Relaxed structures: NbWZr2S8

Hydrostatic pressure was applied to NbWZr2S8. The atoms and the lattice relaxed at each pressure.

NbWZr2S8 (P3m1), relaxed in r2SCAN+D3(BJ)-ATM:
{"group": "P3m1", "cell": {"a": 3.404, "c": 24.816}, "sites": [["Nb", "1a", 0, 0, 0.877], ["S", "1a", 0, 0, 0.0631], ["S", "1a", 0, 0, 0.183], ["S", "1a", 0, 0, 0.5626], ["S", "1a", 0, 0, 0.6921], ["S", "1c", "2/3", "1/3", 0.3075], ["S", "1c", "2/3", "1/3", 0.437], ["S", "1c", "2/3", "1/3", 0.8155], ["S", "1c", "2/3", "1/3", 0.9389], ["W", "1c", "2/3", "1/3", 0.1231], ["Zr", "1a", 0, 0, 0.3725], ["Zr", "1c", "2/3", "1/3", 0.6275]]}

NbWZr2S8 (P3m1), at 0.5 GPa, relaxed in r2SCAN+D3(BJ):
{"group": "P3m1", "cell": {"a": 3.394, "c": 24.382}, "sites": [["Nb", "1a", 0, 0, 0.8769], ["S", "1a", 0, 0, 0.062], ["S", "1a", 0, 0, 0.184], ["S", "1a", 0, 0, 0.5615], ["S", "1a", 0, 0, 0.6932], ["S", "1c", "2/3", "1/3", 0.3065], ["S", "1c", "2/3", "1/3", 0.4383], ["S", "1c", "2/3", "1/3", 0.8144], ["S", "1c", "2/3", "1/3", 0.94], ["W", "1c", "2/3", "1/3", 0.123], ["Zr", "1a", 0, 0, 0.3727], ["Zr", "1c", "2/3", "1/3", 0.6275]]}

NbWZr2S8 (P3m1), at 0.5 GPa, relaxed in rVV10:
{"group": "P3m1", "cell": {"a": 3.435, "c": 24.449}, "sites": [["Nb", "1a", 0, 0, 0.8767], ["S", "1a", 0, 0, 0.0615], ["S", "1a", 0, 0, 0.1851], ["S", "1a", 0, 0, 0.5607], ["S", "1a", 0, 0, 0.6935], ["S", "1c", "2/3", "1/3", 0.3061], ["S", "1c", "2/3", "1/3", 0.439], ["S", "1c", "2/3", "1/3", 0.8135], ["S", "1c", "2/3", "1/3", 0.9406], ["W", "1c", "2/3", "1/3", 0.1233], ["Zr", "1a", 0, 0, 0.3729], ["Zr", "1c", "2/3", "1/3", 0.6272]]}

NbWZr2S8 (P3m1), at 0.5 GPa, relaxed in r2SCAN+D3(BJ)-ATM:
{"group": "P3m1", "cell": {"a": 3.398, "c": 24.558}, "sites": [["Nb", "1a", 0, 0, 0.877], ["S", "1a", 0, 0, 0.0625], ["S", "1a", 0, 0, 0.1837], ["S", "1a", 0, 0, 0.5618], ["S", "1a", 0, 0, 0.6926], ["S", "1c", "2/3", "1/3", 0.307], ["S", "1c", "2/3", "1/3", 0.4378], ["S", "1c", "2/3", "1/3", 0.8149], ["S", "1c", "2/3", "1/3", 0.9396], ["W", "1c", "2/3", "1/3", 0.1231], ["Zr", "1a", 0, 0, 0.3726], ["Zr", "1c", "2/3", "1/3", 0.6274]]}

NbWZr2S8 (P3m1), at 0.5 GPa, relaxed in HSE06+D3(BJ):
{"group": "P3m1", "cell": {"a": 3.344, "c": 23.623}, "sites": [["Nb", "1a", 0, 0, 0.8767], ["S", "1a", 0, 0, 0.0602], ["S", "1a", 0, 0, 0.186], ["S", "1a", 0, 0, 0.5595], ["S", "1a", 0, 0, 0.6953], ["S", "1c", "2/3", "1/3", 0.3046], ["S", "1c", "2/3", "1/3", 0.4404], ["S", "1c", "2/3", "1/3", 0.8124], ["S", "1c", "2/3", "1/3", 0.9416], ["W", "1c", "2/3", "1/3", 0.1231], ["Zr", "1a", 0, 0, 0.3727], ["Zr", "1c", "2/3", "1/3", 0.6276]]}

NbWZr2S8 (P3m1), at 1 GPa, relaxed in r2SCAN+D3(BJ):
{"group": "P3m1", "cell": {"a": 3.388, "c": 24.189}, "sites": [["Nb", "1a", 0, 0, 0.8769], ["S", "1a", 0, 0, 0.0615], ["S", "1a", 0, 0, 0.1845], ["S", "1a", 0, 0, 0.5609], ["S", "1a", 0, 0, 0.6937], ["S", "1c", "2/3", "1/3", 0.306], ["S", "1c", "2/3", "1/3", 0.4388], ["S", "1c", "2/3", "1/3", 0.8139], ["S", "1c", "2/3", "1/3", 0.9405], ["W", "1c", "2/3", "1/3", 0.123], ["Zr", "1a", 0, 0, 0.3727], ["Zr", "1c", "2/3", "1/3", 0.6275]]}

NbWZr2S8 (P3m1), at 1 GPa, relaxed in rVV10:
{"group": "P3m1", "cell": {"a": 3.429, "c": 24.263}, "sites": [["Nb", "1a", 0, 0, 0.8766], ["S", "1a", 0, 0, 0.0611], ["S", "1a", 0, 0, 0.1856], ["S", "1a", 0, 0, 0.5601], ["S", "1a", 0, 0, 0.6939], ["S", "1c", "2/3", "1/3", 0.3056], ["S", "1c", "2/3", "1/3", 0.4395], ["S", "1c", "2/3", "1/3", 0.813], ["S", "1c", "2/3", "1/3", 0.941], ["W", "1c", "2/3", "1/3", 0.1234], ["Zr", "1a", 0, 0, 0.3729], ["Zr", "1c", "2/3", "1/3", 0.6272]]}

NbWZr2S8 (P3m1), at 1 GPa, relaxed in r2SCAN+D3(BJ)-ATM:
{"group": "P3m1", "cell": {"a": 3.392, "c": 24.346}, "sites": [["Nb", "1a", 0, 0, 0.8769], ["S", "1a", 0, 0, 0.0621], ["S", "1a", 0, 0, 0.1843], ["S", "1a", 0, 0, 0.5612], ["S", "1a", 0, 0, 0.6931], ["S", "1c", "2/3", "1/3", 0.3064], ["S", "1c", "2/3", "1/3", 0.4384], ["S", "1c", "2/3", "1/3", 0.8143], ["S", "1c", "2/3", "1/3", 0.9401], ["W", "1c", "2/3", "1/3", 0.1232], ["Zr", "1a", 0, 0, 0.3727], ["Zr", "1c", "2/3", "1/3", 0.6273]]}

NbWZr2S8 (P3m1), at 1 GPa, relaxed in HSE06+D3(BJ):
{"group": "P3m1", "cell": {"a": 3.339, "c": 23.487}, "sites": [["Nb", "1a", 0, 0, 0.8766], ["S", "1a", 0, 0, 0.0599], ["S", "1a", 0, 0, 0.1864], ["S", "1a", 0, 0, 0.5591], ["S", "1a", 0, 0, 0.6956], ["S", "1c", "2/3", "1/3", 0.3043], ["S", "1c", "2/3", "1/3", 0.4408], ["S", "1c", "2/3", "1/3", 0.812], ["S", "1c", "2/3", "1/3", 0.9419], ["W", "1c", "2/3", "1/3", 0.1231], ["Zr", "1a", 0, 0, 0.3728], ["Zr", "1c", "2/3", "1/3", 0.6276]]}

NbWZr2S8 (P3m1), at 1.5 GPa, relaxed in r2SCAN+D3(BJ):
{"group": "P3m1", "cell": {"a": 3.382, "c": 24.03}, "sites": [["Nb", "1a", 0, 0, 0.8768], ["S", "1a", 0, 0, 0.0612], ["S", "1a", 0, 0, 0.185], ["S", "1a", 0, 0, 0.5604], ["S", "1a", 0, 0, 0.6941], ["S", "1c", "2/3", "1/3", 0.3057], ["S", "1c", "2/3", "1/3", 0.4394], ["S", "1c", "2/3", "1/3", 0.8134], ["S", "1c", "2/3", "1/3", 0.9408], ["W", "1c", "2/3", "1/3", 0.1231], ["Zr", "1a", 0, 0, 0.3728], ["Zr", "1c", "2/3", "1/3", 0.6274]]}

NbWZr2S8 (P3m1), at 1.5 GPa, relaxed in rVV10:
{"group": "P3m1", "cell": {"a": 3.423, "c": 24.103}, "sites": [["Nb", "1a", 0, 0, 0.8765], ["S", "1a", 0, 0, 0.0607], ["S", "1a", 0, 0, 0.1861], ["S", "1a", 0, 0, 0.5596], ["S", "1a", 0, 0, 0.6943], ["S", "1c", "2/3", "1/3", 0.3054], ["S", "1c", "2/3", "1/3", 0.4401], ["S", "1c", "2/3", "1/3", 0.8125], ["S", "1c", "2/3", "1/3", 0.9413], ["W", "1c", "2/3", "1/3", 0.1234], ["Zr", "1a", 0, 0, 0.3731], ["Zr", "1c", "2/3", "1/3", 0.6271]]}

NbWZr2S8 (P3m1), at 1.5 GPa, relaxed in r2SCAN+D3(BJ)-ATM:
{"group": "P3m1", "cell": {"a": 3.387, "c": 24.165}, "sites": [["Nb", "1a", 0, 0, 0.8768], ["S", "1a", 0, 0, 0.0616], ["S", "1a", 0, 0, 0.1847], ["S", "1a", 0, 0, 0.5606], ["S", "1a", 0, 0, 0.6936], ["S", "1c", "2/3", "1/3", 0.306], ["S", "1c", "2/3", "1/3", 0.439], ["S", "1c", "2/3", "1/3", 0.8138], ["S", "1c", "2/3", "1/3", 0.9405], ["W", "1c", "2/3", "1/3", 0.1232], ["Zr", "1a", 0, 0, 0.3728], ["Zr", "1c", "2/3", "1/3", 0.6273]]}

NbWZr2S8 (P3m1), at 1.5 GPa, relaxed in HSE06+D3(BJ):
{"group": "P3m1", "cell": {"a": 3.334, "c": 23.368}, "sites": [["Nb", "1a", 0, 0, 0.8765], ["S", "1a", 0, 0, 0.0595], ["S", "1a", 0, 0, 0.1867], ["S", "1a", 0, 0, 0.5587], ["S", "1a", 0, 0, 0.696], ["S", "1c", "2/3", "1/3", 0.304], ["S", "1c", "2/3", "1/3", 0.4412], ["S", "1c", "2/3", "1/3", 0.8116], ["S", "1c", "2/3", "1/3", 0.9422], ["W", "1c", "2/3", "1/3", 0.1231], ["Zr", "1a", 0, 0, 0.3729], ["Zr", "1c", "2/3", "1/3", 0.6276]]}
